Relaxed structures: GaAl2N2P

In GaAl2N2P, every P atom was replaced by As or Sb. Each began in the structure of GaAl2N2P, and the atoms and the lattice relaxed within its symmetry.

GaAl2N2P (Cm), relaxed in r2SCAN (VASP):
{"group": "Cm", "cell": {"a": 11.119, "b": 3.358, "c": 4.736, "beta": 114.55}, "sites": [["Al", "2a", 0.0005, 0, 0.0721], ["Al", "2a", 0.3112, 0, 0.2774], ["Ga", "2a", 0.1875, 0.5, 0.6588], ["N", "2a", 0.1721, 0, 0.4091], ["N", "2a", 0.3305, 0.5, 0.0872], ["P", "2a", 0.4983, 0, 0.7454]]}

GaAl2N2As (Cm), relaxed in r2SCAN (VASP):
{"group": "Cm", "cell": {"a": 11.254, "b": 3.403, "c": 4.787, "beta": 114.42}, "sites": [["Al", "2a", 0.0007, 0, 0.0859], ["Al", "2a", 0.3072, 0, 0.2672], ["As", "2a", 0.498, 0, 0.744], ["Ga", "2a", 0.1918, 0.5, 0.6572], ["N", "2a", 0.1731, 0, 0.4099], ["N", "2a", 0.3292, 0.5, 0.0858]]}

GaAl2N2As (Cm), relaxed in PBEsol (Quantum ESPRESSO):
{"group": "Cm", "cell": {"a": 11.294, "b": 3.374, "c": 4.796, "beta": 114.46}, "sites": [["Al", "2a", 0.0007, 0, 0.0928], ["Al", "2a", 0.3059, 0, 0.2639], ["As", "2a", 0.4982, 0, 0.7411], ["Ga", "2a", 0.1931, 0.5, 0.6566], ["N", "2a", 0.1739, 0, 0.4122], ["N", "2a", 0.3281, 0.5, 0.0833]]}

GaAl2N2Sb (Cm), relaxed in PBEsol (Quantum ESPRESSO):
{"group": "Cm", "cell": {"a": 11.914, "b": 3.228, "c": 5.007, "beta": 113.65}, "sites": [["Al", "2a", 0.0009, 0, 0.1733], ["Al", "2a", 0.2954, 0, 0.2343], ["Ga", "2a", 0.2048, 0.5, 0.6503], ["N", "2a", 0.1799, 0, 0.4055], ["N", "2a", 0.3209, 0.5, 0.0611], ["Sb", "2a", 0.4981, 0, 0.7255]]}

GaAl2N2As (Cm), held on the lattice of GaAl2N2P, relaxed in r2SCAN (VASP):
{"group": "Cm", "cell": {"a": 11.119, "b": 3.358, "c": 4.736, "beta": 114.54}, "sites": [["Al", "2a", 0.0006, 0, 0.0876], ["Al", "2a", 0.3069, 0, 0.2658], ["As", "2a", 0.4979, 0, 0.7432], ["Ga", "2a", 0.1921, 0.5, 0.6564], ["N", "2a", 0.1735, 0, 0.4111], ["N", "2a", 0.3289, 0.5, 0.086]]}

GaAl2N2As (Cm), held on the lattice of GaAl2N2P, relaxed in PBEsol (Quantum ESPRESSO):
{"group": "Cm", "cell": {"a": 11.134, "b": 3.354, "c": 4.729, "beta": 114.55}, "sites": [["Al", "2a", 0.0006, 0, 0.0936], ["Al", "2a", 0.3056, 0, 0.262], ["As", "2a", 0.4982, 0, 0.7412], ["Ga", "2a", 0.1935, 0.5, 0.6553], ["N", "2a", 0.1742, 0, 0.4138], ["N", "2a", 0.3278, 0.5, 0.0842]]}
